Relaxed structures: In2Al3PAs4

Biaxial strain was applied to In2Al3PAs4 in the (001) plane. Positive strain is tensile. Indices refer to the conventional cell of the ordered crystal (Imm2). On the tetragonal axes of the simpler crystal in which P and As aren't told apart, (001) is of the type {001}. The atoms and the rest of the lattice relaxed, so that the only stress is the imposed one.

In2Al3PAs4 (Imm2), relaxed in PBEsol (VASP):
{"group": "Imm2", "cell": {"a": 4.096, "b": 4.106, "c": 28.946}, "sites": [["Al", "2a", 0, 0, 0.1972], ["Al", "2a", 0, 0, 0.4027], ["Al", "2a", 0, 0, 0.9988], ["As", "2b", 0, 0.5, 0.0459], ["As", "2b", 0, 0.5, 0.2442], ["As", "2b", 0, 0.5, 0.4507], ["As", "2b", 0, 0.5, 0.8554], ["In", "2a", 0, 0, 0.6016], ["In", "2a", 0, 0, 0.7999], ["P", "2b", 0, 0.5, 0.6536]]}

In2Al3PAs4 (Imm2), relaxed in WC (SIESTA):
{"group": "Imm2", "cell": {"a": 4.117, "b": 4.128, "c": 29.115}, "sites": [["Al", "2b", 0, 0.5, 0.1973], ["Al", "2b", 0, 0.5, 0.4027], ["Al", "2b", 0, 0.5, 0.9988], ["As", "2a", 0, 0, 0.0458], ["As", "2a", 0, 0, 0.2442], ["As", "2a", 0, 0, 0.4507], ["As", "2a", 0, 0, 0.8554], ["In", "2b", 0, 0.5, 0.6016], ["In", "2b", 0, 0.5, 0.7999], ["P", "2a", 0, 0, 0.6537]]}

In2Al3PAs4 (Imm2), +1% biaxial strain in the (001) plane, relaxed in PBEsol (VASP):
{"group": "Imm2", "cell": {"a": 4.136, "b": 4.147, "c": 28.628}, "sites": [["Al", "2a", 0, 0, 0.1972], ["Al", "2a", 0, 0, 0.4027], ["Al", "2a", 0, 0, 0.9988], ["As", "2b", 0, 0.5, 0.0459], ["As", "2b", 0, 0.5, 0.2441], ["As", "2b", 0, 0.5, 0.4507], ["As", "2b", 0, 0.5, 0.8555], ["In", "2a", 0, 0, 0.6016], ["In", "2a", 0, 0, 0.7998], ["P", "2b", 0, 0.5, 0.6537]]}

In2Al3PAs4 (Imm2), +1% biaxial strain in the (001) plane, relaxed in WC (SIESTA):
{"group": "Imm2", "cell": {"a": 4.158, "b": 4.169, "c": 28.797}, "sites": [["Al", "2b", 0, 0.5, 0.1972], ["Al", "2b", 0, 0.5, 0.4028], ["Al", "2b", 0, 0.5, 0.9987], ["As", "2a", 0, 0, 0.0458], ["As", "2a", 0, 0, 0.2441], ["As", "2a", 0, 0, 0.4507], ["As", "2a", 0, 0, 0.8555], ["In", "2b", 0, 0.5, 0.6016], ["In", "2b", 0, 0.5, 0.7998], ["P", "2a", 0, 0, 0.6538]]}

In2Al3PAs4 (Imm2), +2% biaxial strain in the (001) plane, relaxed in PBEsol (VASP):
{"group": "Imm2", "cell": {"a": 4.177, "b": 4.188, "c": 28.302}, "sites": [["Al", "2a", 0, 0, 0.1972], ["Al", "2a", 0, 0, 0.4028], ["Al", "2a", 0, 0, 0.9987], ["As", "2b", 0, 0.5, 0.0458], ["As", "2b", 0, 0.5, 0.244], ["As", "2b", 0, 0.5, 0.4507], ["As", "2b", 0, 0.5, 0.8555], ["In", "2a", 0, 0, 0.6017], ["In", "2a", 0, 0, 0.7998], ["P", "2b", 0, 0.5, 0.6538]]}

In2Al3PAs4 (Imm2), +2% biaxial strain in the (001) plane, relaxed in WC (SIESTA):
{"group": "Imm2", "cell": {"a": 4.199, "b": 4.21, "c": 28.47}, "sites": [["Al", "2a", 0, 0, 0.1972], ["Al", "2a", 0, 0, 0.4028], ["Al", "2a", 0, 0, 0.9987], ["As", "2b", 0, 0.5, 0.0457], ["As", "2b", 0, 0.5, 0.244], ["As", "2b", 0, 0.5, 0.4507], ["As", "2b", 0, 0.5, 0.8556], ["In", "2a", 0, 0, 0.6016], ["In", "2a", 0, 0, 0.7998], ["P", "2b", 0, 0.5, 0.6539]]}

In2Al3PAs4 (Imm2), +3% biaxial strain in the (001) plane, relaxed in PBEsol (VASP):
{"group": "Imm2", "cell": {"a": 4.218, "b": 4.229, "c": 27.967}, "sites": [["Al", "2a", 0, 0, 0.1971], ["Al", "2a", 0, 0, 0.4028], ["Al", "2a", 0, 0, 0.9987], ["As", "2b", 0, 0.5, 0.0458], ["As", "2b", 0, 0.5, 0.2439], ["As", "2b", 0, 0.5, 0.4507], ["As", "2b", 0, 0.5, 0.8556], ["In", "2a", 0, 0, 0.6017], ["In", "2a", 0, 0, 0.7998], ["P", "2b", 0, 0.5, 0.6539]]}

In2Al3PAs4 (Imm2), +3% biaxial strain in the (001) plane, relaxed in WC (SIESTA):
{"group": "Imm2", "cell": {"a": 4.24, "b": 4.252, "c": 28.133}, "sites": [["Al", "2a", 0, 0, 0.1972], ["Al", "2a", 0, 0, 0.4029], ["Al", "2a", 0, 0, 0.9987], ["As", "2b", 0, 0.5, 0.0457], ["As", "2b", 0, 0.5, 0.2439], ["As", "2b", 0, 0.5, 0.4507], ["As", "2b", 0, 0.5, 0.8557], ["In", "2a", 0, 0, 0.6017], ["In", "2a", 0, 0, 0.7998], ["P", "2b", 0, 0.5, 0.654]]}

In2Al3PAs4 (Imm2), +3% biaxial strain in the (001) plane, other dimensions held, relaxed in PBEsol (VASP):
{"group": "Imm2", "cell": {"a": 4.218, "b": 4.229, "c": 28.946}, "sites": [["Al", "2b", 0, 0.5, 0.1972], ["Al", "2b", 0, 0.5, 0.4027], ["Al", "2b", 0, 0.5, 0.9988], ["As", "2a", 0, 0, 0.046], ["As", "2a", 0, 0, 0.2442], ["As", "2a", 0, 0, 0.4507], ["As", "2a", 0, 0, 0.8553], ["In", "2b", 0, 0.5, 0.6016], ["In", "2b", 0, 0.5, 0.7998], ["P", "2a", 0, 0, 0.6536]]}

In2Al3PAs4 (Imm2), +3% biaxial strain in the (001) plane, other dimensions held, relaxed in WC (SIESTA):
{"group": "Imm2", "cell": {"a": 4.24, "b": 4.252, "c": 29.115}, "sites": [["Al", "2a", 0, 0, 0.1973], ["Al", "2a", 0, 0, 0.4027], ["Al", "2a", 0, 0, 0.9988], ["As", "2b", 0, 0.5, 0.0459], ["As", "2b", 0, 0.5, 0.2442], ["As", "2b", 0, 0.5, 0.4507], ["As", "2b", 0, 0.5, 0.8554], ["In", "2a", 0, 0, 0.6016], ["In", "2a", 0, 0, 0.7998], ["P", "2b", 0, 0.5, 0.6537]]}
